Relaxed structures: GaAlN2

Biaxial strain was applied to GaAlN2 in the (001) plane. Positive strain is tensile. Indices refer to the conventional cell of the ordered crystal (Pmc21). On the hexagonal axes of the simpler crystal in which Al and Ga aren't told apart, (001) is of the type {0001}. The atoms and the rest of the lattice relaxed, so that the only stress is the imposed one.

GaAlN2 (Pmc21), relaxed in HSE06 (VASP):
{"group": "Pmc2_1", "cell": {"a": 3.143, "b": 5.436, "c": 5.084}, "sites": [["Al", "2a", 0, 0.3343, 0.5021], ["Ga", "2b", 0.5, 0.1685, 0.0016], ["N", "2a", 0, 0.3403, 0.13], ["N", "2b", 0.5, 0.1732, 0.6163]]}

GaAlN2 (Pmc21), -1% biaxial strain in the (001) plane, relaxed in r2SCAN (VASP):
{"group": "Pmc2_1", "cell": {"a": 3.116, "b": 5.387, "c": 5.12}, "sites": [["Al", "2a", 0, 0.3341, 0.5008], ["Ga", "2b", 0.5, 0.1688, 0], ["N", "2a", 0, 0.3412, 0.1321], ["N", "2b", 0.5, 0.1737, 0.617]]}

GaAlN2 (Pmc21), -1% biaxial strain in the (001) plane, relaxed in PBEsol (Quantum ESPRESSO):
{"group": "Pmc2_1", "cell": {"a": 3.118, "b": 5.389, "c": 5.126}, "sites": [["Al", "2a", 0, 0.3341, 0.5008], ["Ga", "2b", 0.5, 0.1683, 0.9997], ["N", "2a", 0, 0.34, 0.1314], ["N", "2b", 0.5, 0.173, 0.618]]}

GaAlN2 (Pmc21), -1% biaxial strain in the (001) plane, relaxed in HSE06 (VASP):
{"group": "Pmc2_1", "cell": {"a": 3.112, "b": 5.382, "c": 5.109}, "sites": [["Al", "2a", 0, 0.3344, 0.501], ["Ga", "2b", 0.5, 0.1685, 0.0002], ["N", "2a", 0, 0.3403, 0.1314], ["N", "2b", 0.5, 0.1732, 0.6175]]}

GaAlN2 (Pmc21), -2% biaxial strain in the (001) plane, relaxed in r2SCAN (VASP):
{"group": "Pmc2_1", "cell": {"a": 3.084, "b": 5.333, "c": 5.145}, "sites": [["Al", "2a", 0, 0.3342, 0.4998], ["Ga", "2b", 0.5, 0.1689, 0.9984], ["N", "2a", 0, 0.3412, 0.1336], ["N", "2b", 0.5, 0.1736, 0.6182]]}

GaAlN2 (Pmc21), -2% biaxial strain in the (001) plane, relaxed in PBEsol (Quantum ESPRESSO):
{"group": "Pmc2_1", "cell": {"a": 3.086, "b": 5.335, "c": 5.152}, "sites": [["Al", "2a", 0, 0.3342, 0.4997], ["Ga", "2b", 0.5, 0.1684, 0.9981], ["N", "2a", 0, 0.34, 0.1329], ["N", "2b", 0.5, 0.1729, 0.6193]]}

GaAlN2 (Pmc21), -2% biaxial strain in the (001) plane, relaxed in HSE06 (VASP):
{"group": "Pmc2_1", "cell": {"a": 3.08, "b": 5.327, "c": 5.134}, "sites": [["Al", "2a", 0, 0.3344, 0.4999], ["Ga", "2b", 0.5, 0.1686, 0.9986], ["N", "2a", 0, 0.3403, 0.1328], ["N", "2b", 0.5, 0.1731, 0.6187]]}

GaAlN2 (Pmc21), -3% biaxial strain in the (001) plane, relaxed in r2SCAN (VASP):
{"group": "Pmc2_1", "cell": {"a": 3.053, "b": 5.279, "c": 5.17}, "sites": [["Al", "2a", 0, 0.3345, 0.4987], ["Ga", "2b", 0.5, 0.1686, 0.9968], ["N", "2a", 0, 0.3409, 0.1351], ["N", "2b", 0.5, 0.1738, 0.6195]]}

GaAlN2 (Pmc21), -3% biaxial strain in the (001) plane, relaxed in PBEsol (Quantum ESPRESSO):
{"group": "Pmc2_1", "cell": {"a": 3.055, "b": 5.28, "c": 5.178}, "sites": [["Al", "2a", 0, 0.3343, 0.4985], ["Ga", "2b", 0.5, 0.1685, 0.9965], ["N", "2a", 0, 0.3399, 0.1345], ["N", "2b", 0.5, 0.1729, 0.6206]]}

GaAlN2 (Pmc21), -3% biaxial strain in the (001) plane, relaxed in HSE06 (VASP):
{"group": "Pmc2_1", "cell": {"a": 3.049, "b": 5.273, "c": 5.159}, "sites": [["Al", "2a", 0, 0.3345, 0.4988], ["Ga", "2b", 0.5, 0.1687, 0.997], ["N", "2a", 0, 0.3403, 0.1343], ["N", "2b", 0.5, 0.1731, 0.6199]]}

GaAlN2 (Pmc21), -3% biaxial strain in the (001) plane, other dimensions held, relaxed in r2SCAN (VASP):
{"group": "Pmc2_1", "cell": {"a": 3.053, "b": 5.279, "c": 5.095}, "sites": [["Al", "2a", 0, 0.3344, 0.4997], ["Ga", "2b", 0.5, 0.1687, 0.998], ["N", "2a", 0, 0.3409, 0.1339], ["N", "2b", 0.5, 0.1737, 0.6184]]}

GaAlN2 (Pmc21), -3% biaxial strain in the (001) plane, other dimensions held, relaxed in PBEsol (Quantum ESPRESSO):
{"group": "Pmc2_1", "cell": {"a": 3.055, "b": 5.28, "c": 5.1}, "sites": [["Al", "2a", 0, 0.3342, 0.4996], ["Ga", "2b", 0.5, 0.1685, 0.9977], ["N", "2a", 0, 0.3399, 0.1333], ["N", "2b", 0.5, 0.1729, 0.6194]]}

GaAlN2 (Pmc21), -3% biaxial strain in the (001) plane, other dimensions held, relaxed in HSE06 (VASP):
{"group": "Pmc2_1", "cell": {"a": 3.049, "b": 5.273, "c": 5.084}, "sites": [["Al", "2a", 0, 0.3344, 0.4998], ["Ga", "2b", 0.5, 0.1687, 0.9982], ["N", "2a", 0, 0.3403, 0.1332], ["N", "2b", 0.5, 0.1731, 0.6188]]}
